Relaxed structures: BaCr2As2

Films of BaCr2As2 with (101) faces were cut to different thicknesses. Each has the bulk's composition, and bare surfaces. Indices refer to the conventional cell of the ordered crystal (I4/mmm). The in-plane lattice was held at the bulk's, and all atoms relaxed.

BaCr2As2 (I4/mmm), spin-polarized, not the ground state, relaxed in PBEsol:
{"group": "I4/mmm", "cell": {"a": 3.961, "c": 13.031}, "sites": [["As", "4e", 0, 0, 0.3551], ["Ba", "2a", 0, 0, 0], ["Cr", "4d", 0, 0.5, 0.25]]}

The (101) surface of BaCr2As2 (I4/mmm), 3.8 Å film, spin-polarized, not the ground state, relaxed in PBEsol:
5
Lattice="3.9616 0 0 -1.9808 6.8087 0 0 0 15.6916" pbc="T T F"
As 1.981 1.037 6.602
Cr 0 2.392 6.833
Ba 1.981 5.655 7.846
Cr 1.981 2.11 8.858
As 0 3.465 9.09

The (101) surface of BaCr2As2 (I4/mmm), 7.6 Å film, spin-polarized, not the ground state, relaxed in PBEsol (doubtful):
10
Lattice="3.9616 0 0 -1.9808 6.8087 0 0 0 19.4823" pbc="T T F"
As 1.981 1.228 6.766
Cr 0 2.186 7.621
Ba 1.981 5.501 7.582
Cr 1.981 2.096 9.152
As 0 3.54 9.602
As 0 6.617 9.88
Cr 0 1.253 10.33
Cr 1.981 1.163 11.862
Ba 1.981 4.657 11.901
As 0 2.121 12.716

The (101) surface of BaCr2As2 (I4/mmm), 11.4 Å film, spin-polarized, not the ground state, relaxed in PBEsol:
15
Lattice="3.9616 0 0 -1.9808 6.8087 0 0 0 23.273" pbc="T T F"
As 1.981 1.127 6.558
Cr 0 2.356 6.995
Ba 1.981 5.713 7.833
Cr 1.981 1.943 8.88
As 0 3.308 9.226
As 1.981 0.045 10.321
Cr 0 1.38 10.672
Ba 1.981 4.502 11.636
Cr 1.981 0.816 12.601
As 0 2.151 12.952
As 0 5.696 14.047
Cr 0 0.253 14.393
Ba 1.981 3.292 15.44
Cr 0 6.648 16.278
As 0 1.069 16.715
